Computed properties of TaNb3C2N2 (P-6m2)

The starting structure is that of NbN (P6_3/mmc), with 1/4 of the Nb replaced by Ta and 1/2 of the N replaced by C in one ordered arrangement.

We optimised the atoms and lattice with plane-wave r2SCAN in our DFT code, keeping the symmetry. For comparison we relaxed it with PBEsol (our DFT code).

Computing times, on virtual CPUs of a shared AMD EPYC server
Method | k-points | One run
r2SCAN (our DFT code) | 14×14×3 | 36 s on 1 CPU
PBEsol (our DFT code) | 14×14×3 | 22 s on 1 CPU
SCAN (GPAW) | 14×14×3 | not given
MS1 (VASP) | 14×14×3 | not given
HSE06 (our DFT code) | 11×11×3 | 39 s on 4 CPUs
RPA@r2SCAN (VASP) | n/a | not given
One run is the wall time to compute the 8-atom cell from scratch, at fixed geometry with those k-points, plus any analysis of its bands, orbitals and charges, which differs between methods. The RPA's time for a cell covers about twenty starts of its program, on the primitive cell and several k-meshes, which count as one run.

The formation energy's elemental references include diamond-cubic C. The resistivity is only the part that phonons cause in a perfect, ordered crystal, by the Boltzmann equation with harmonic phonons and no thermal expansion. In tests, half of 74 compounds measured 1.1 to 2 times r2SCAN's value, or 1.2 to 2.1 times PBEsol's, in part from their defects. A quarter measured more, carbides often several times as much, and a few about a third less than was computed. Spin-orbit coupling is left out, and can matter with Ta: in tests with Ta, W, Re, Ir and Pt, leaving it out put the resistivity 4 to 36% low. The mean over directions is the inverse of the mean conductivity, and is near a polycrystal's value.

The crystal is hexagonal (P-6m2). Its primitive cell in extended XYZ format, in Å:
8
Lattice="3.0326 0 0 -1.5163 2.6264 0 0 0 10.9472" pbc="T T T"
C 0 0 9.569
C 0 0 1.379
N 0 0 6.816
N 0 0 4.131
Nb 0 1.751 8.265
Nb 1.516 0.875 5.474
Nb 0 1.751 2.682
Ta 1.516 0.875 0

Method | Formation energy (eV/atom) | Volume per atom (Å³) | Resistivity from phonons at 300 K (mean over directions), in μΩ cm | Bulk modulus (GPa)
r2SCAN | −0.973 | 10.90 | 41.5 | n/a
PBEsol | −0.955 | 10.69 | 32.0 | 330

It has no band gap in r2SCAN, and the states at the Fermi level are mainly Nb d. It has none in HSE06 either.

At 0 K, r2SCAN finds no imaginary vibration in a supercell of 400 atoms. The RPA's numerical error is about 5 meV per atom in a crystal with a clear gap and 15 in one without, or at times three times that, so it doesn't resolve smaller differences. In RPA@r2SCAN (VASP), at the r2SCAN geometry, this crystal's formation energy from the elements is −0.903 eV/atom.